Relaxed structures: TiPtSiGe

Films of TiPtSiGe with (010) faces were cut to different thicknesses. Each has the bulk's composition, and bare surfaces. Indices refer to the conventional cell of the ordered crystal (Pmc21). The in-plane lattice was held at the bulk's, and all atoms relaxed.

The (010) surface of TiPtSiGe (Pmc21), 6.5 Å film, relaxed in PBE (GPAW):
8
Lattice="5.9849 0 0 0 3.3226 0 0 0 18.59" pbc="T T F"
Pt 3.076 0 6.852
Ge 5.034 1.661 7.115
Si 0.941 0 7.853
Ti 2.919 1.661 8.903
Ti 5.912 1.661 9.687
Si 3.933 0 10.737
Ge 2.041 1.661 11.475
Pt 0.083 0 11.738

The (010) surface of TiPtSiGe (Pmc21), 13.1 Å film, relaxed in PBE (GPAW):
16
Lattice="5.9849 0 0 0 3.3226 0 0 0 25.1368" pbc="T T F"
Pt 3.087 0 6.835
Ge 5.039 1.661 7.09
Si 0.972 0 7.901
Ti 2.946 1.661 8.886
Ti 5.917 1.661 9.644
Si 4.035 0 10.644
Ge 1.934 1.661 11.365
Pt 0.011 0 12.093
Pt 3.003 0 13.044
Ge 4.926 1.661 13.771
Si 1.042 0 14.493
Ti 2.924 1.661 15.493
Ti 5.938 1.661 16.251
Si 3.964 0 17.236
Ge 2.047 1.661 18.046
Pt 0.095 0 18.302

The (010) surface of TiPtSiGe (Pmc21), 19.6 Å film, relaxed in PBE (GPAW):
24
Lattice="5.9849 0 0 0 3.3226 0 0 0 31.6837" pbc="T T F"
Pt 3.093 0 6.825
Ge 5.041 1.661 7.08
Si 0.979 0 7.895
Ti 2.945 1.661 8.877
Ti 5.921 1.661 9.632
Si 4.038 0 10.636
Ge 1.934 1.661 11.356
Pt 0.017 0 12.085
Pt 3.004 0 13.033
Ge 4.927 1.661 13.752
Si 1.062 0 14.512
Ti 2.948 1.661 15.467
Ti 5.94 1.661 16.217
Si 4.055 0 17.172
Ge 1.934 1.661 17.931
Pt 0.011 0 18.65
Pt 3.009 0 19.599
Ge 4.927 1.661 20.328
Si 1.046 0 21.048
Ti 2.929 1.661 22.052
Ti 5.937 1.661 22.807
Si 3.972 0 23.788
Ge 2.049 1.661 24.603
Pt 0.101 0 24.858
